Relaxed structures: HfSSe

In HfSSe, one Se atom in 8 (site 2 of 2) was replaced by P or Br. All runs used one cell of 24 atoms, in which the atoms and the lattice relaxed.

HfSSe (R3m), relaxed in PBE (VASP):
{"group": "R3m", "cell": {"a": 7.5, "c": 18.286}, "sites": [["Hf", "3a", 0, 0, 0.3735], ["Hf", "9b", 0.0002, 0.5001, 0.8781], ["S", "3a", 0, 0, 0.6186], ["S", "9b", 0.176, 0.352, 0.9575], ["Se", "3a", 0, 0, 0.1236], ["Se", "9b", 0.1691, 0.3382, 0.4592]]}

P substituting for Se (site 2 of 2) in HfSSe (R3m), 1 in 8, spin-polarized, relaxed in PBE (VASP):
{"group": "R3m", "cell": {"a": 7.431, "c": 36.819}, "sites": [["Hf", "3a", 0, 0, 0.1871], ["Hf", "3a", 0, 0, 0.6865], ["Hf", "9b", 0.1669, 0.3338, 0.2724], ["Hf", "9b", 0.1706, 0.3412, 0.7721], ["P", "3a", 0, 0, 0.0638], ["S", "3a", 0, 0, 0.3095], ["S", "3a", 0, 0, 0.8085], ["S", "9b", 0.0152, 0.5076, 0.312], ["S", "9b", 0.0154, 0.5077, 0.8127], ["Se", "3a", 0, 0, 0.5618], ["Se", "9b", 0.0066, 0.5033, 0.0622], ["Se", "9b", 0.0071, 0.5036, 0.5629]]}

Br substituting for Se (site 2 of 2) in HfSSe (R3m), 1 in 8, relaxed in PBE (VASP):
{"group": "R3m", "cell": {"a": 7.507, "c": 36.35}, "sites": [["Br", "3a", 0, 0, 0.9397], ["Hf", "3a", 0, 0, 0.314], ["Hf", "3a", 0, 0, 0.8131], ["Hf", "9b", 0.1667, 0.3334, 0.3947], ["Hf", "9b", 0.1719, 0.3437, 0.8929], ["S", "3a", 0, 0, 0.1883], ["S", "3a", 0, 0, 0.6907], ["S", "9b", 0.1756, 0.3513, 0.0213], ["S", "9b", 0.1762, 0.3523, 0.5222], ["Se", "3a", 0, 0, 0.4386], ["Se", "9b", 0.1686, 0.3372, 0.2699], ["Se", "9b", 0.1694, 0.3388, 0.7708]]}
